Relaxed structures: PbZrO3

The crystal structure of PbZrO3 was changed from Pm-3m to P4mm, R3m or Amm2. The composition was held, and the atoms and the lattice relaxed within each structure's symmetry.

PbZrO3 (R3m), relaxed in PBE (GPAW):
{"group": "R3m", "cell": {"a": 5.921, "c": 7.389}, "sites": [["O", "9b", 0.0154, 0.5077, 0.9694], ["Pb", "3a", 0, 0, 0.0584], ["Zr", "3a", 0, 0, 0.5044]]}
